Relaxed structures: Li2TiF6

Biaxial strain was applied to Li2TiF6 in the (100) plane. Positive strain is tensile. The atoms and the rest of the lattice relaxed, so that the only stress is the imposed one.

Li2TiF6 (P42/mnm), relaxed in r2SCAN (VASP):
{"group": "P4_2/mnm", "cell": {"a": 4.606, "c": 8.855}, "sites": [["F", "4f", 0.2109, 0.7891, 0.5], ["F", "8j", 0.1953, 0.8047, 0.1559], ["Li", "4e", 0, 0, 0.3374], ["Ti", "2a", 0, 0, 0]]}

Li2TiF6 (P42/mnm), +0.8% biaxial strain in the (100) plane, relaxed in r2SCAN (VASP):
{"group": "Pnnm", "cell": {"a": 4.572, "b": 4.643, "c": 8.924}, "sites": [["F", "4g", 0.2143, 0.7922, 0.5], ["F", "8h", 0.1993, 0.809, 0.1551], ["Li", "4e", 0, 0, 0.3373], ["Ti", "2a", 0, 0, 0]]}

Li2TiF6 (P42/mnm), +0.8% biaxial strain in the (100) plane, relaxed in PBEsol (VASP):
{"group": "Pnnm", "cell": {"a": 4.604, "b": 4.672, "c": 8.98}, "sites": [["F", "4g", 0.2152, 0.7891, 0.5], ["F", "8h", 0.1973, 0.8092, 0.1535], ["Li", "4e", 0, 0, 0.3382], ["Ti", "2a", 0, 0, 0]]}

Li2TiF6 (P42/mnm), +1.6% biaxial strain in the (100) plane, relaxed in r2SCAN (VASP):
{"group": "Pnnm", "cell": {"a": 4.541, "b": 4.68, "c": 8.994}, "sites": [["F", "4g", 0.2173, 0.7945, 0.5], ["F", "8h", 0.2027, 0.8128, 0.1542], ["Li", "4e", 0, 0, 0.3371], ["Ti", "2a", 0, 0, 0]]}

Li2TiF6 (P42/mnm), +1.6% biaxial strain in the (100) plane, relaxed in PBEsol (VASP):
{"group": "Pnnm", "cell": {"a": 4.575, "b": 4.709, "c": 9.051}, "sites": [["F", "4g", 0.2171, 0.7904, 0.5], ["F", "8h", 0.1999, 0.8121, 0.1526], ["Li", "4e", 0, 0, 0.3382], ["Ti", "2a", 0, 0, 0]]}

Li2TiF6 (P42/mnm), +2.4% biaxial strain in the (100) plane, relaxed in PBEsol (VASP):
{"group": "Pnnm", "cell": {"a": 4.544, "b": 4.746, "c": 9.122}, "sites": [["F", "4g", 0.2194, 0.792, 0.5], ["F", "8h", 0.2028, 0.8153, 0.1517], ["Li", "4e", 0, 0, 0.3383], ["Ti", "2a", 0, 0, 0]]}

Li2TiF6 (P42/mnm), +2.4% biaxial strain in the (100) plane, other dimensions held, relaxed in r2SCAN (VASP):
{"group": "Pnnm", "cell": {"a": 4.606, "b": 4.717, "c": 9.065}, "sites": [["F", "4g", 0.2163, 0.7898, 0.5], ["F", "8h", 0.1985, 0.8112, 0.1528], ["Li", "4e", 0, 0, 0.3389], ["Ti", "2a", 0, 0, 0]]}

Li2TiF6 (P42/mnm), +2.4% biaxial strain in the (100) plane, other dimensions held, relaxed in PBEsol (VASP):
{"group": "Pnnm", "cell": {"a": 4.635, "b": 4.746, "c": 9.122}, "sites": [["F", "4g", 0.2176, 0.7869, 0.5], ["F", "8h", 0.1968, 0.8118, 0.1512], ["Li", "4e", 0, 0, 0.339], ["Ti", "2a", 0, 0, 0]]}
